Cs2SrF4 (I4/mmm)

The starting structure is a calculated one, made by putting other elements into a structure from the Materials Project or the Crystallography Open Database and relaxing it with the learned potential PET-OMat.

The geometry is from r2SCAN (VASP, 520 eV cutoff) under symmetry constraints. Single-point runs followed with the hybrid HSE06 (VASP). Values from PBEsol (Quantum ESPRESSO) and the machine-learned potential SevenNet-l3i5 follow a separate relaxation.

Computing times, on virtual CPUs of a shared Intel Xeon server
Method | k-points | One run
r2SCAN (VASP) | 6×6×6 | not given
r2SCAN (GPAW) | 6×6×6 | 7.2 min on 8 CPUs
PBEsol (Quantum ESPRESSO) | 6×6×6 | not given
r2SCAN+D4 (VASP) | 6×6×6 | not given
r2SCAN+SOC (VASP) | 6×6×6 | not given
mBEEF (VASP) | 6×6×6 | not given
RS-DDH (VASP) | 3×3×3 | not given
HSE06 (VASP) | 6×6×6 | not given
SevenNet-l3i5 | n/a | under 1 s on 1 CPU
One run is the wall time to compute the 7-atom cell from scratch, at fixed geometry with those k-points, plus any analysis of its bands, orbitals and charges, which differs between methods. HSE06 (VASP) takes its exact exchange from every second k-point along each axis. One run of RS-DDH (VASP) leaves out the run for its permittivity.

Band gap (eV): r2SCAN gives 6.47, HSE06 gives 7.68, PBEsol gives 5.75
Formation energy (eV/atom): r2SCAN gives −3.448, PBEsol gives −3.209
Volume per atom (Å³): r2SCAN gives 23.98, PBEsol gives 23.37, SevenNet-l3i5 gives 24.95
Bulk modulus (GPa): PBEsol gives 33, SevenNet-l3i5 gives 27
Harmonic-mean electron mass (m_e): r2SCAN gives 0.481, PBEsol gives 0.461
Shear modulus (GPa): PBEsol gives 14, SevenNet-l3i5 gives 14
Debye temperature from elasticity (K): PBEsol gives 210, SevenNet-l3i5 gives 209
Highest TO phonon at Γ (cm⁻¹): PBEsol gives 361, SevenNet-l3i5 gives 330

In r2SCAN the gap is nearly direct; the valence edge is mainly F p; the conduction edge is mainly Cs s and F s. The hybrid RS-DDH in the program VASP disagrees on the band gap, giving 10.09 eV.

At 0 K, PBEsol finds a vibration that is very soft or unstable.

Tetragonal, I4/mmm (No. 139), with a = 4.739 Å, c = 14.947 Å
F 4c (0, 1/2, 0), 4e (0, 0, 0.1608)
Sr 2a (0, 0, 0)
Cs 4e (0, 0, 0.3521)

Sr has 6 F at 2.37 to 2.40 Å.